Relaxed structures: ScZr5

In ScZr5 at 1 GPa, every Zr atom was replaced by Mg, Hf or Ta. Each began in the structure of ScZr5, and the atoms and the lattice relaxed at 1 GPa within its symmetry.

ScZr5 (Cm), at 1 GPa, relaxed in PBEsol (our DFT code):
{"group": "Cm", "cell": {"a": 11.533, "b": 3.179, "c": 7.501, "beta": 103.78}, "sites": [["Sc", "2a", 0.0002, 0, 0.9999], ["Zr", "2a", 0.0561, 0, 0.614], ["Zr", "2a", 0.1695, 0.5, 0.3364], ["Zr", "2a", 0.2241, 0.5, 0.9502], ["Zr", "2a", 0.3324, 0, 0.6693], ["Zr", "2a", 0.3924, 0, 0.2815]]}

ScMg5 (Cm), at 1 GPa, relaxed in PBEsol (our DFT code):
{"group": "Cm", "cell": {"a": 11.871, "b": 3.219, "c": 7.245, "beta": 105.45}, "sites": [["Mg", "2a", 0.0516, 0, 0.6065], ["Mg", "2a", 0.1733, 0.5, 0.3435], ["Mg", "2a", 0.2217, 0.5, 0.9393], ["Mg", "2a", 0.3368, 0, 0.676], ["Mg", "2a", 0.3842, 0, 0.2712], ["Sc", "2a", 0.0072, 0, 0.0148]]}

ScMg5 (Cm), at 1 GPa, relaxed in r2SCAN (VASP):
{"group": "Cm", "cell": {"a": 11.888, "b": 3.244, "c": 7.252, "beta": 105.62}, "sites": [["Mg", "2a", 0.0503, 0, 0.6033], ["Mg", "2a", 0.1752, 0.5, 0.347], ["Mg", "2a", 0.2217, 0.5, 0.9365], ["Mg", "2a", 0.337, 0, 0.6763], ["Mg", "2a", 0.3817, 0, 0.2703], ["Sc", "2a", 0.0088, 0, 0.0178]]}

ScMg5 (Cm), at 1 GPa, relaxed in HSE06 (our DFT code):
{"group": "Cm", "cell": {"a": 11.848, "b": 3.16, "c": 7.571, "beta": 105.31}, "sites": [["Mg", "2a", 0.0555, 0, 0.6178], ["Mg", "2a", 0.1683, 0.5, 0.3368], ["Mg", "2a", 0.2261, 0.5, 0.9469], ["Mg", "2a", 0.3321, 0, 0.6661], ["Mg", "2a", 0.3894, 0, 0.278], ["Sc", "2a", 0.0033, 0, 0.0056]]}

ScHf5 (Cm), at 1 GPa, relaxed in PBEsol (our DFT code):
{"group": "Cm", "cell": {"a": 11.366, "b": 3.153, "c": 7.406, "beta": 103.37}, "sites": [["Hf", "2a", 0.0562, 0, 0.6129], ["Hf", "2a", 0.1699, 0.5, 0.3374], ["Hf", "2a", 0.2247, 0.5, 0.9489], ["Hf", "2a", 0.3323, 0, 0.6685], ["Hf", "2a", 0.3911, 0, 0.2825], ["Sc", "2a", 0.0006, 0, 0.0011]]}

ScHf5 (Cm), at 1 GPa, relaxed in r2SCAN (VASP):
{"group": "Cm", "cell": {"a": 11.471, "b": 3.191, "c": 7.486, "beta": 103.14}, "sites": [["Hf", "2a", 0.0562, 0, 0.6124], ["Hf", "2a", 0.1701, 0.5, 0.3374], ["Hf", "2a", 0.2248, 0.5, 0.9487], ["Hf", "2a", 0.3321, 0, 0.6685], ["Hf", "2a", 0.391, 0, 0.2833], ["Sc", "2a", 0.0004, 0, 0.001]]}

ScHf5 (Cm), at 1 GPa, relaxed in HSE06 (our DFT code):
{"group": "Cm", "cell": {"a": 11.55, "b": 3.215, "c": 7.539, "beta": 103.08}, "sites": [["Hf", "2a", 0.0564, 0, 0.6124], ["Hf", "2a", 0.1697, 0.5, 0.3366], ["Hf", "2a", 0.2245, 0.5, 0.9489], ["Hf", "2a", 0.3327, 0, 0.6697], ["Hf", "2a", 0.3911, 0, 0.2828], ["Sc", "2a", 0.0003, 0, 0.0009]]}

ScTa5 (Cm), at 1 GPa, relaxed in PBEsol (our DFT code):
{"group": "Cm", "cell": {"a": 11.191, "b": 2.739, "c": 7.345, "beta": 102.52}, "sites": [["Sc", "2a", 0.4921, 0.5, 0.9839], ["Ta", "2a", 0.0662, 0, 0.6343], ["Ta", "2a", 0.1571, 0.5, 0.3148], ["Ta", "2a", 0.2364, 0.5, 0.9692], ["Ta", "2a", 0.3221, 0, 0.6451], ["Ta", "2a", 0.4007, 0, 0.304]]}

ScTa5 (Cm), at 1 GPa, relaxed in HSE06 (our DFT code):
{"group": "Cm", "cell": {"a": 11.349, "b": 2.746, "c": 7.437, "beta": 102.21}, "sites": [["Sc", "2a", 0.492, 0.5, 0.9834], ["Ta", "2a", 0.0662, 0, 0.634], ["Ta", "2a", 0.1565, 0.5, 0.3144], ["Ta", "2a", 0.2362, 0.5, 0.9702], ["Ta", "2a", 0.322, 0, 0.6438], ["Ta", "2a", 0.4019, 0, 0.3054]]}
